Relaxed structures: Ge8Si5C3

In Ge8Si5C3, one Si atom in 15 (site 1 of 5) was replaced by P or As. All runs used one cell of 48 atoms, in which the atoms and the lattice relaxed.

P substituting for Si (site 1 of 5) in Ge8Si5C3 (Cm), 1 in 15, relaxed in r2SCAN:
48
Lattice="5.495 -3.1716 0.002 5.4958 3.173 0.0037 1.8446 1.0642 24.2498" pbc="T T T"
Si 7.332 0.002 0.432
Si 5.5 3.176 0.432
P 3.669 0.003 0.462
Si 5.474 -1.039 1.337
Si 3.669 2.087 1.336
Si 7.359 2.133 1.336
Ge 5.48 -1.042 3.759
Ge 3.67 2.094 3.759
Ge 7.356 2.132 3.76
C 1.845 1.057 4.32
C 5.496 1.058 4.32
C 9.166 1.069 4.324
Si 1.837 1.06 6.23
Si 5.502 1.061 6.231
Si 9.165 1.061 6.234
Si 3.67 0.003 7.139
Si 7.333 0.004 7.14
Si 5.502 3.175 7.14
C 3.671 0.004 9.051
C 7.332 0.004 9.053
C 5.501 3.175 9.053
Si 5.502 -1.053 9.602
Si 3.671 2.119 9.602
Si 7.331 2.118 9.604
C 5.5 -1.055 11.477
C 3.668 2.118 11.476
C 7.331 2.118 11.479
Ge 1.836 1.06 12.07
Ge 5.5 1.06 12.07
Ge 9.164 1.061 12.074
Ge 1.838 1.061 14.515
Ge 5.5 1.061 14.513
Ge 9.165 1.062 14.518
Ge 3.67 0.004 15.491
Ge 7.331 0.005 15.491
Ge 5.501 3.174 15.491
Ge 3.672 0.005 17.914
Ge 7.333 0.007 17.913
Ge 5.504 3.175 17.913
Ge 5.503 -1.054 18.892
Ge 9.165 -1.051 18.893
Ge 7.335 2.12 18.896
Ge 5.502 -1.066 21.313
Ge 9.155 -1.046 21.315
Ge 7.344 2.125 21.318
Ge 7.333 -2.11 22.302
Ge 5.5 1.061 22.27
Ge 9.166 1.062 22.304

P substituting for Si (site 1 of 5) in Ge8Si5C3 (Cm), 1 in 15, relaxed in PBEsol:
48
Lattice="5.4407 -3.1402 0.0006 5.4413 3.1413 -0.0003 1.8141 1.0437 24.4376" pbc="T T T"
P 3.627 -0.002 0.517
Si 7.254 -0.002 0.455
Si 5.441 3.139 0.455
Si 5.417 -1.035 1.395
Si 3.627 2.065 1.394
Si 7.278 2.105 1.395
Ge 5.426 -1.04 3.816
Ge 3.628 2.074 3.816
Ge 7.269 2.1 3.816
C 1.817 1.042 4.377
C 5.438 1.044 4.377
C 9.067 1.049 4.377
Si 1.813 1.044 6.28
Si 5.44 1.045 6.28
Si 9.067 1.045 6.28
Si 3.627 -0.002 7.219
Si 7.254 -0.002 7.217
Si 5.44 3.139 7.217
C 3.628 -0.001 9.127
C 7.254 -0.002 9.126
C 5.44 3.14 9.125
Si 5.442 -1.048 9.649
Si 9.068 -1.046 9.649
Si 7.256 2.094 9.648
C 5.441 -1.049 11.53
C 9.067 -1.047 11.53
C 7.255 2.094 11.529
Ge 7.255 -2.094 12.109
Ge 5.441 1.047 12.102
Ge 9.069 1.047 12.109
Ge 5.444 1.049 14.549
Ge 7.257 -2.092 14.563
Ge 9.071 1.048 14.563
Ge 3.634 0.004 15.595
Ge 7.252 0.005 15.596
Ge 5.444 3.137 15.596
Ge 3.634 0.003 18.011
Ge 7.248 0.005 18.012
Ge 5.443 3.133 18.012
Ge 5.442 -1.054 19.059
Ge 9.062 -1.042 19.058
Ge 7.264 2.099 19.06
Ge 5.44 -1.055 21.468
Ge 9.062 -1.046 21.467
Ge 7.259 2.094 21.468
Ge 7.254 -2.096 22.513
Ge 5.44 1.045 22.505
Ge 9.068 1.044 22.513

As substituting for Si (site 1 of 5) in Ge8Si5C3 (Cm), 1 in 15, relaxed in r2SCAN:
48
Lattice="5.5071 -3.1788 0.0022 5.5077 3.1798 0.0043 1.8503 1.0681 24.3016" pbc="T T T"
As 3.678 0.004 0.43
Si 7.349 0.003 0.44
Si 11.02 0.005 0.442
Si 5.541 -1.072 1.37
Si 9.185 -1.024 1.372
Si 7.322 2.108 1.369
Ge 5.502 -1.048 3.791
Ge 3.679 2.109 3.791
Ge 7.365 2.133 3.792
C 1.85 1.061 4.35
C 5.51 1.061 4.351
C 9.187 1.072 4.355
Si 1.844 1.063 6.261
Si 5.513 1.064 6.262
Si 9.186 1.066 6.265
Si 3.679 0.004 7.169
Si 7.349 0.005 7.167
Si 5.514 3.183 7.167
C 3.679 0.005 9.08
C 7.349 0.004 9.08
C 5.513 3.183 9.08
Si 5.514 -1.055 9.629
Si 3.679 2.124 9.629
Si 7.349 2.123 9.632
C 5.513 -1.057 11.504
C 9.183 -1.055 11.506
C 7.348 2.123 11.506
Ge 1.841 1.063 12.096
Ge 5.512 1.063 12.094
Ge 9.184 1.063 12.1
Ge 1.842 1.064 14.542
Ge 5.513 1.064 14.536
Ge 9.185 1.065 14.547
Ge 3.68 0.005 15.512
Ge 7.346 0.006 15.513
Ge 5.514 3.18 15.513
Ge 3.683 0.006 17.937
Ge 7.345 0.008 17.937
Ge 5.515 3.177 17.937
Ge 5.515 -1.064 18.91
Ge 9.179 -1.051 18.912
Ge 7.356 2.127 18.915
Ge 5.516 -1.091 21.333
Ge 9.156 -1.036 21.335
Ge 7.383 2.143 21.338
Ge 5.514 1.064 22.209
Ge 1.844 1.065 22.35
Ge 9.188 1.065 22.354

As substituting for Si (site 1 of 5) in Ge8Si5C3 (Cm), 1 in 15, relaxed in PBEsol:
48
Lattice="5.4579 -3.1495 -0.0009 5.4593 3.1518 -0.0022 1.8127 1.0455 24.4602" pbc="T T T"
As 3.634 -0.003 0.447
Si 7.273 -0.002 0.468
Si 5.455 3.148 0.468
Si 5.479 -1.066 1.421
Si 9.093 -1.023 1.42
Si 7.249 2.085 1.421
Ge 5.443 -1.047 3.841
Ge 3.634 2.085 3.84
Ge 7.283 2.104 3.84
C 1.818 1.044 4.399
C 5.45 1.046 4.398
C 9.092 1.053 4.397
Si 1.815 1.046 6.302
Si 5.452 1.047 6.301
Si 9.092 1.05 6.3
Si 3.635 -0.002 7.237
Si 7.273 -0.002 7.232
Si 5.455 3.148 7.232
C 3.636 -0.001 9.144
C 7.275 -0.001 9.141
C 5.455 3.15 9.14
Si 5.456 -1.052 9.665
Si 9.095 -1.049 9.664
Si 7.277 2.101 9.664
C 5.456 -1.052 11.545
C 9.094 -1.049 11.544
C 7.276 2.1 11.544
Ge 1.818 1.049 12.124
Ge 5.457 1.05 12.115
Ge 9.096 1.051 12.121
Ge 1.821 1.051 14.578
Ge 5.46 1.052 14.562
Ge 9.099 1.053 14.576
Ge 3.646 0.005 15.599
Ge 7.275 0.006 15.598
Ge 5.461 3.147 15.598
Ge 3.647 0.005 18.017
Ge 7.266 0.006 18.016
Ge 5.457 3.139 18.016
Ge 5.457 -1.064 19.053
Ge 9.084 -1.042 19.051
Ge 7.29 2.109 19.051
Ge 5.452 -1.1 21.463
Ge 9.051 -1.029 21.462
Ge 7.313 2.121 21.461
Ge 5.454 1.048 22.374
Ge 1.814 1.047 22.545
Ge 9.092 1.048 22.543
